Relaxed structures: Cs2O

A uniaxial stress strained Cs2O along [1-100]. Positive strain is tensile. The atoms and the rest of the lattice relaxed, so that the only stress is the imposed one.

Cs2O (R-3m), -3% uniaxial strain along [1-100], relaxed in PBE (VASP):
{"group": "C2/m", "cell": {"a": 7.163, "b": 4.312, "c": 7.882, "beta": 107.34}, "sites": [["Cs", "4i", 0.2345, 0.5, 0.2041], ["O", "2a", 0, 0, 0]]}

Cs2O (R-3m), -1.5% uniaxial strain along [1-100], relaxed in PBE (VASP):
{"group": "C2/m", "cell": {"a": 7.274, "b": 4.287, "c": 7.877, "beta": 107.75}, "sites": [["Cs", "4i", 0.2346, 0.5, 0.2037], ["O", "2a", 0, 0, 0]]}

Cs2O (R-3m), +1.5% uniaxial strain along [1-100], relaxed in PBE (VASP):
{"group": "C2/m", "cell": {"a": 7.496, "b": 4.244, "c": 7.873, "beta": 108.76}, "sites": [["Cs", "4i", 0.2342, 0.5, 0.2028], ["O", "2a", 0, 0, 0]]}

Cs2O (R-3m), +3% uniaxial strain along [1-100], relaxed in PBE (VASP):
{"group": "C2/m", "cell": {"a": 7.607, "b": 4.225, "c": 7.873, "beta": 109.32}, "sites": [["Cs", "4i", 0.2337, 0.5, 0.2025], ["O", "2a", 0, 0, 0]]}

Cs2O (R-3m), +3% uniaxial strain along [1-100], other dimensions held, relaxed in PBE (VASP):
{"group": "C2/m", "cell": {"a": 7.607, "b": 4.264, "c": 7.894, "beta": 108.74}, "sites": [["Cs", "4i", 0.2317, 0.5, 0.2003], ["O", "2a", 0, 0, 0]]}
